Crystal record: Gd3CuGeS7 (P63)

The starting structure is Materials Project mp-573114.

VASP relaxed the atoms and the lattice in PBE+U, with PBE PAW potentials (S, Cu, Ge_d, Gd), a 520 eV cutoff, Gaussian smearing of 0.05 eV, U = 6 eV on Gd f and 3×3×4 k-points along the computed cell's own vectors. The spins are collinear and spin–orbit coupling is left out, so no moment has an orbital part. An atom's moment is the part within a sphere round it, so the atoms' moments needn't add up to the cell's. In a test, a search of spin orders like the one below ended with antiparallel spins for three in four known antiferromagnets, and with parallel ones for seven in eight ferromagnets.

Computing times, on virtual CPUs of a shared server
Method | k-points | Work | Runs | Total CPU time
PBE+U (VASP) | 3×3×4 | 1 cell of 24 atoms, relaxed | 4 | 21 h
A total includes any relaxation, mostly from another method's geometry, and further runs for band edges, spin states, other properties or references, whose cells and meshes can differ.

The PBE+U formation energy is against the pure elements, each relaxed by the same method. It includes the fitted corrections of Wang et al. (2021) that the Materials Project uses: −0.503 eV for each S. In a test on known compounds, such values lay typically 0.05 eV per atom from measured enthalpies, and over 0.18 in one case of ten. It doesn't show whether the crystal is stable against other compounds.

The crystal is hexagonal (P63). Its 24-atom cell in JSON:
{"lattice_angstrom": [[10.0063, 0.0, 0.0], [-5.0032, 8.6657, 0.0], [0.0, 0.0, 5.8478]], "species": ["S", "S", "S", "S", "S", "S", "S", "S", "S", "S", "S", "S", "S", "S", "Cu", "Cu", "Ge", "Ge", "Gd", "Gd", "Gd", "Gd", "Gd", "Gd"], "fractional": [[0.2567, 0.0962, 0.7179], [0.7433, 0.9038, 0.2179], [0.1605, 0.2567, 0.2179], [0.0962, 0.8395, 0.2179], [0.8997, 0.4802, 0.9923], [0.8395, 0.7433, 0.7179], [0.5805, 0.1003, 0.9923], [0.6667, 0.3333, 0.4556], [0.4802, 0.5805, 0.4923], [0.9038, 0.1605, 0.7179], [0.3333, 0.6667, 0.9556], [0.5198, 0.4195, 0.9923], [0.1003, 0.5198, 0.4923], [0.4195, 0.8997, 0.4923], [0.0, 0.0, 0.2008], [0.0, 0.0, 0.7008], [0.3333, 0.6667, 0.3328], [0.6667, 0.3333, 0.8328], [0.1309, 0.7741, 0.7505], [0.3568, 0.1309, 0.2505], [0.8691, 0.2259, 0.2505], [0.2259, 0.3568, 0.7505], [0.6432, 0.8691, 0.7505], [0.7741, 0.6432, 0.2505]]}

Spin moments in μB, in the same order of atoms:
PBE+U: −0.04 −0.04 −0.04 −0.04 −0.02 −0.04 −0.02 −0.02 −0.02 −0.04 −0.02 −0.02 −0.02 −0.02 −0.02 −0.02 0.00 0.00 6.86 6.86 6.86 6.86 6.86 6.86

Net spin moment of the 24-atom cell: PBE+U gives 42.00 μB
Formation energy: PBE+U gives −1.721 eV/atom
Volume: PBE+U gives 21.13 Å³ per atom

In PBE+U the state given has parallel spins, and a gap at the computed k-points. Its spins started with sizes of 1 μB on Cu and 7 μB on Gd. The crystal was first relaxed from a start with parallel spins, and two other patterns of signs were then tried at that geometry. The first state is the one given. The nearest other had antiparallel spins that cancel, and lay within 1 meV per atom of Gd of it, above or below. So small a difference leaves the true order open. The relaxation kept the symmetry of the atoms and their starting spins. Any distortions of under 0.02 Å were then averaged out.